Relaxed structures: MoCu

In MoCu, one Mo atom in 16 was replaced by V, Nb or W. All runs used one cell of 32 atoms, in which the atoms and the lattice relaxed.

MoCu (P4/mmm), relaxed in r2SCAN:
{"group": "P4/mmm", "cell": {"a": 2.56, "c": 4.136}, "sites": [["Cu", "1a", 0, 0, 0], ["Mo", "1d", 0.5, 0.5, 0.5]]}

MoCu (P4/mmm), relaxed in r2SCAN+rVV10:
{"group": "P4/mmm", "cell": {"a": 2.553, "c": 4.12}, "sites": [["Cu", "1a", 0, 0, 0], ["Mo", "1d", 0.5, 0.5, 0.5]]}

MoCu (P4/mmm), relaxed in HSE06:
{"group": "P4/mmm", "cell": {"a": 2.54, "c": 4.206}, "sites": [["Cu", "1a", 0, 0, 0], ["Mo", "1d", 0.5, 0.5, 0.5]]}

MoCu (P4/mmm), relaxed in HSE12s:
{"group": "P4/mmm", "cell": {"a": 2.531, "c": 4.235}, "sites": [["Cu", "1a", 0, 0, 0], ["Mo", "1d", 0.5, 0.5, 0.5]]}

V substituting for Mo in MoCu (P4/mmm), 1 in 16, relaxed in r2SCAN:
{"group": "I4/mmm", "cell": {"a": 10.207, "c": 8.274}, "sites": [["Cu", "16k", 0.1251, 0.3749, 0.25], ["Cu", "16m", 0.1246, 0.1246, 0.2488], ["Mo", "2b", 0, 0, 0.5], ["Mo", "4c", 0, 0.5, 0], ["Mo", "8h", 0.2499, 0.2499, 0], ["Mo", "8i", 0, 0.2472, 0], ["Mo", "8j", 0, 0.2499, 0.5], ["V", "2a", 0, 0, 0]]}

V substituting for Mo in MoCu (P4/mmm), 1 in 16, relaxed in PBEsol:
{"group": "I4/mmm", "cell": {"a": 10.172, "c": 8.195}, "sites": [["Cu", "16k", 0.1251, 0.3749, 0.25], ["Cu", "16m", 0.1246, 0.1246, 0.249], ["Mo", "2b", 0, 0, 0.5], ["Mo", "4c", 0, 0.5, 0], ["Mo", "8h", 0.2499, 0.2499, 0], ["Mo", "8i", 0, 0.2471, 0], ["Mo", "8j", 0, 0.2499, 0.5], ["V", "2a", 0, 0, 0]]}

V substituting for Mo in MoCu (P4/mmm), 1 in 16, relaxed in r2SCAN+rVV10:
{"group": "I4/mmm", "cell": {"a": 10.181, "c": 8.238}, "sites": [["Cu", "16k", 0.1251, 0.3749, 0.25], ["Cu", "16m", 0.1246, 0.1246, 0.2489], ["Mo", "2b", 0, 0, 0.5], ["Mo", "4c", 0, 0.5, 0], ["Mo", "8h", 0.2499, 0.2499, 0], ["Mo", "8i", 0, 0.2471, 0], ["Mo", "8j", 0, 0.2499, 0.5], ["V", "2a", 0, 0, 0]]}

V substituting for Mo in MoCu (P4/mmm), 1 in 16, relaxed in HSE06:
{"group": "I4/mmm", "cell": {"a": 10.129, "c": 8.417}, "sites": [["Cu", "16k", 0.125, 0.375, 0.25], ["Cu", "16m", 0.1248, 0.1248, 0.2491], ["Mo", "2b", 0, 0, 0.5], ["Mo", "4c", 0, 0.5, 0], ["Mo", "8h", 0.2496, 0.2496, 0], ["Mo", "8i", 0, 0.2473, 0], ["Mo", "8j", 0, 0.2502, 0.5], ["V", "2a", 0, 0, 0]]}

Nb substituting for Mo in MoCu (P4/mmm), 1 in 16, relaxed in r2SCAN:
{"group": "I4/mmm", "cell": {"a": 10.266, "c": 8.271}, "sites": [["Cu", "16k", 0.1248, 0.3752, 0.25], ["Cu", "16m", 0.1261, 0.1261, 0.2507], ["Mo", "2b", 0, 0, 0.5], ["Mo", "4c", 0, 0.5, 0], ["Mo", "8h", 0.2493, 0.2493, 0], ["Mo", "8i", 0, 0.2534, 0], ["Mo", "8j", 0, 0.2501, 0.5], ["Nb", "2a", 0, 0, 0]]}

Nb substituting for Mo in MoCu (P4/mmm), 1 in 16, relaxed in PBEsol:
{"group": "I4/mmm", "cell": {"a": 10.23, "c": 8.191}, "sites": [["Cu", "16k", 0.1248, 0.3752, 0.25], ["Cu", "16m", 0.126, 0.126, 0.2508], ["Mo", "2b", 0, 0, 0.5], ["Mo", "4c", 0, 0.5, 0], ["Mo", "8h", 0.2493, 0.2493, 0], ["Mo", "8i", 0, 0.2531, 0], ["Mo", "8j", 0, 0.2501, 0.5], ["Nb", "2a", 0, 0, 0]]}

Nb substituting for Mo in MoCu (P4/mmm), 1 in 16, relaxed in r2SCAN+rVV10:
{"group": "I4/mmm", "cell": {"a": 10.242, "c": 8.231}, "sites": [["Cu", "16k", 0.1248, 0.3752, 0.25], ["Cu", "16m", 0.1261, 0.1261, 0.2507], ["Mo", "2b", 0, 0, 0.5], ["Mo", "4c", 0, 0.5, 0], ["Mo", "8h", 0.2493, 0.2493, 0], ["Mo", "8i", 0, 0.2533, 0], ["Mo", "8j", 0, 0.2501, 0.5], ["Nb", "2a", 0, 0, 0]]}

Nb substituting for Mo in MoCu (P4/mmm), 1 in 16, relaxed in HSE06:
{"group": "I4/mmm", "cell": {"a": 10.183, "c": 8.422}, "sites": [["Cu", "16k", 0.1248, 0.3752, 0.25], ["Cu", "16m", 0.126, 0.126, 0.2495], ["Mo", "2a", 0, 0, 0], ["Mo", "4c", 0, 0.5, 0], ["Mo", "8h", 0.2493, 0.2493, 0.5], ["Mo", "8i", 0, 0.2501, 0], ["Mo", "8j", 0, 0.2541, 0.5], ["Nb", "2b", 0, 0, 0.5]]}

W substituting for Mo in MoCu (P4/mmm), 1 in 16, relaxed in r2SCAN:
{"group": "I4/mmm", "cell": {"a": 10.252, "c": 8.258}, "sites": [["Cu", "16k", 0.1251, 0.3749, 0.25], ["Cu", "16m", 0.1248, 0.1248, 0.2493], ["Mo", "2b", 0, 0, 0.5], ["Mo", "4c", 0, 0.5, 0], ["Mo", "8h", 0.2496, 0.2496, 0.5], ["Mo", "8i", 0, 0.2509, 0], ["Mo", "8j", 0, 0.2498, 0.5], ["W", "2a", 0, 0, 0]]}

W substituting for Mo in MoCu (P4/mmm), 1 in 16, relaxed in PBEsol:
{"group": "I4/mmm", "cell": {"a": 10.216, "c": 8.182}, "sites": [["Cu", "16k", 0.125, 0.375, 0.25], ["Cu", "16m", 0.1248, 0.1248, 0.2494], ["Mo", "2b", 0, 0, 0.5], ["Mo", "4c", 0, 0.5, 0], ["Mo", "8h", 0.2497, 0.2497, 0.5], ["Mo", "8i", 0, 0.251, 0], ["Mo", "8j", 0, 0.2498, 0.5], ["W", "2a", 0, 0, 0]]}

W substituting for Mo in MoCu (P4/mmm), 1 in 16, relaxed in r2SCAN+rVV10:
{"group": "I4/mmm", "cell": {"a": 10.224, "c": 8.225}, "sites": [["Cu", "16k", 0.1251, 0.3749, 0.25], ["Cu", "16m", 0.1248, 0.1248, 0.2493], ["Mo", "2b", 0, 0, 0.5], ["Mo", "4c", 0, 0.5, 0], ["Mo", "8h", 0.2497, 0.2497, 0.5], ["Mo", "8i", 0, 0.2509, 0], ["Mo", "8j", 0, 0.2498, 0.5], ["W", "2a", 0, 0, 0]]}

W substituting for Mo in MoCu (P4/mmm), 1 in 16, relaxed in HSE06:
{"group": "I4/mmm", "cell": {"a": 10.175, "c": 8.397}, "sites": [["Cu", "16k", 0.1251, 0.3749, 0.25], ["Cu", "16m", 0.1248, 0.1248, 0.2494], ["Mo", "2b", 0, 0, 0.5], ["Mo", "4c", 0, 0.5, 0], ["Mo", "8h", 0.2496, 0.2496, 0.5], ["Mo", "8i", 0, 0.2512, 0], ["Mo", "8j", 0, 0.2498, 0.5], ["W", "2a", 0, 0, 0]]}

W substituting for Mo in MoCu (P4/mmm), 1 in 16, relaxed in HSE12s:
{"group": "I4/mmm", "cell": {"a": 10.139, "c": 8.453}, "sites": [["Cu", "16k", 0.1251, 0.3749, 0.25], ["Cu", "16m", 0.1248, 0.1248, 0.2494], ["Mo", "2b", 0, 0, 0.5], ["Mo", "4c", 0, 0.5, 0], ["Mo", "8h", 0.2496, 0.2496, 0.5], ["Mo", "8i", 0, 0.2513, 0], ["Mo", "8j", 0, 0.2499, 0.5], ["W", "2a", 0, 0, 0]]}
